Relaxed structures: Ga2PSb

Biaxial strain was applied to Ga2PSb in the (001) plane. Positive strain is tensile. Indices refer to the conventional cell of the ordered crystal (P-4m2). The atoms and the rest of the lattice relaxed, so that the only stress is the imposed one.

Ga2PSb (P-4m2), relaxed in PBE+D3(BJ) (GPAW):
{"group": "P-4m2", "cell": {"a": 4.101, "c": 5.819}, "sites": [["Ga", "2g", 0, 0.5, 0.2247], ["P", "1a", 0, 0, 0], ["Sb", "1c", 0.5, 0.5, 0.5]]}

Ga2PSb (P-4m2), +1% biaxial strain in the (001) plane, relaxed in PBEsol (ABINIT):
{"group": "P-4m2", "cell": {"a": 4.119, "c": 5.742}, "sites": [["Ga", "2g", 0, 0.5, 0.2237], ["P", "1a", 0, 0, 0], ["Sb", "1c", 0.5, 0.5, 0.5]]}

Ga2PSb (P-4m2), +1% biaxial strain in the (001) plane, relaxed in PBE+D3(BJ) (GPAW):
{"group": "P-4m2", "cell": {"a": 4.142, "c": 5.765}, "sites": [["Ga", "2g", 0, 0.5, 0.2247], ["P", "1a", 0, 0, 0], ["Sb", "1c", 0.5, 0.5, 0.5]]}

Ga2PSb (P-4m2), +2% biaxial strain in the (001) plane, relaxed in PBEsol (ABINIT):
{"group": "P-4m2", "cell": {"a": 4.16, "c": 5.69}, "sites": [["Ga", "2g", 0, 0.5, 0.2238], ["P", "1a", 0, 0, 0], ["Sb", "1c", 0.5, 0.5, 0.5]]}

Ga2PSb (P-4m2), +2% biaxial strain in the (001) plane, relaxed in PBE+D3(BJ) (GPAW):
{"group": "P-4m2", "cell": {"a": 4.183, "c": 5.71}, "sites": [["Ga", "2g", 0, 0.5, 0.2247], ["P", "1a", 0, 0, 0], ["Sb", "1c", 0.5, 0.5, 0.5]]}

Ga2PSb (P-4m2), +3% biaxial strain in the (001) plane, relaxed in PBEsol (ABINIT):
{"group": "P-4m2", "cell": {"a": 4.201, "c": 5.637}, "sites": [["Ga", "2g", 0, 0.5, 0.2237], ["P", "1a", 0, 0, 0], ["Sb", "1c", 0.5, 0.5, 0.5]]}

Ga2PSb (P-4m2), +3% biaxial strain in the (001) plane, relaxed in PBE+D3(BJ) (GPAW):
{"group": "P-4m2", "cell": {"a": 4.224, "c": 5.654}, "sites": [["Ga", "2g", 0, 0.5, 0.2247], ["P", "1a", 0, 0, 0], ["Sb", "1c", 0.5, 0.5, 0.5]]}

Ga2PSb (P-4m2), +3% biaxial strain in the (001) plane, relaxed in r2SCAN (VASP):
{"group": "P-4m2", "cell": {"a": 4.212, "c": 5.661}, "sites": [["Ga", "2g", 0, 0.5, 0.2242], ["P", "1a", 0, 0, 0], ["Sb", "1c", 0.5, 0.5, 0.5]]}

Ga2PSb (P-4m2), +3% biaxial strain in the (001) plane, other dimensions held, relaxed in PBEsol (ABINIT):
{"group": "P-4m2", "cell": {"a": 4.201, "c": 5.793}, "sites": [["Ga", "2g", 0, 0.5, 0.2244], ["P", "1a", 0, 0, 0], ["Sb", "1c", 0.5, 0.5, 0.5]]}

Ga2PSb (P-4m2), +3% biaxial strain in the (001) plane, other dimensions held, relaxed in PBE+D3(BJ) (GPAW):
{"group": "P-4m2", "cell": {"a": 4.224, "c": 5.819}, "sites": [["Ga", "2g", 0, 0.5, 0.2252], ["P", "1a", 0, 0, 0], ["Sb", "1c", 0.5, 0.5, 0.5]]}
